Computed properties of Sc2Fe3Ir (R-3m)

The starting structure is a calculated one from the Alexandria database (agm005844137).

Method
Our DFT code relaxed the cell in PBEsol, with our DFT code's soft PAW datasets, plane waves to 420 eV, Gaussian smearing of 0.1 eV. That geometry also served for mBEEF (VASP). A copy was also relaxed with the hybrid HSE06 (our DFT code) and the machine-learned potential SevenNet-l3i5.

Computing times, on virtual CPUs of a shared AMD EPYC server
Method | k-points | One run
PBEsol (our DFT code) | 9×9×9 | 56 s on 1 CPU
mBEEF (VASP) | 9×9×9 | not given
r2SCAN (our DFT code) | 9×9×9 | 55 s on 1 CPU
HSE06 (our DFT code) | 7×7×7 | 42 s on 8 CPUs
SevenNet-l3i5 | n/a | under 1 s on 1 CPU
PBEsol+DMFT (w2dynamics) | 12×12×12 | not given
One run is the wall time to compute the 6-atom cell from scratch, at fixed geometry with those k-points, plus any analysis of its bands, orbitals and charges, which differs between methods. DMFT's k-points and times are for primitive cells, which can have fewer atoms, and one run covers its bands and all the iterations of its loop.

HSE06 tends to make a metal's bands too wide and its moments too large, so a GGA is often nearer to measurement. mBEEF is a meta-GGA that was fitted to molecules, solids and adsorption together. The density of states is a broadened average over interpolated bands, and can be 20% or more from the value at the Fermi level itself. Bulk Sc2Fe3Ir was computed with parallel spins. At its relaxed geometry under PBEsol, one antiparallel start ends about 50 meV per magnetic atom higher, and no other order was tried.

Structure
The crystal is trigonal (R-3m). Its primitive cell in POSCAR format:
Sc2Fe3Ir
1.0
2.4212 1.3979 4.1896
-2.4212 1.3979 4.1896
0 -2.7958 4.1896
Sc Fe Ir
2 3 1
Direct
0.3765 0.3765 0.3765
0.6235 0.6235 0.6235
0 0 0.5
0.5 0 0
0 0.5 0
0 0 0

Properties
Property | Method and value
Formation energy (eV/atom) | PBEsol gives −0.474, SevenNet-l3i5 gives −0.495
Spin moment per atom (μB) | PBEsol gives 0.78, HSE06 gives 1.20, mBEEF gives 1.06
Volume per atom (Å³) | PBEsol gives 14.18, SevenNet-l3i5 gives 14.74
Bulk modulus (GPa) | PBEsol gives 151, SevenNet-l3i5 gives 134
Density of states at E_F (states/eV per atom) | PBEsol gives 0.96, HSE06 gives 0.23, mBEEF gives 0.53
Shear modulus (GPa) | PBEsol gives 70, SevenNet-l3i5 gives 55
Debye temperature from elasticity (K) | PBEsol gives 388, SevenNet-l3i5 gives 348

It has no band gap in PBEsol, and the states at the Fermi level are mainly Fe d. It has none in HSE06 either. Dynamical mean-field theory (PBEsol+DMFT in w2dynamics; U = 6.6 eV and J = 0.82 eV on Fe d) describes the paramagnet at 600 K. Such results depend on U and J. The paramagnet is a metal whose quasiparticles are damped, so its mass enhancement is rough. It has a mass enhancement of 2.4 and unscreened d moments of up to 1.1 μB.

Stability
At 0 K, PBEsol finds no imaginary vibration at the zone centre.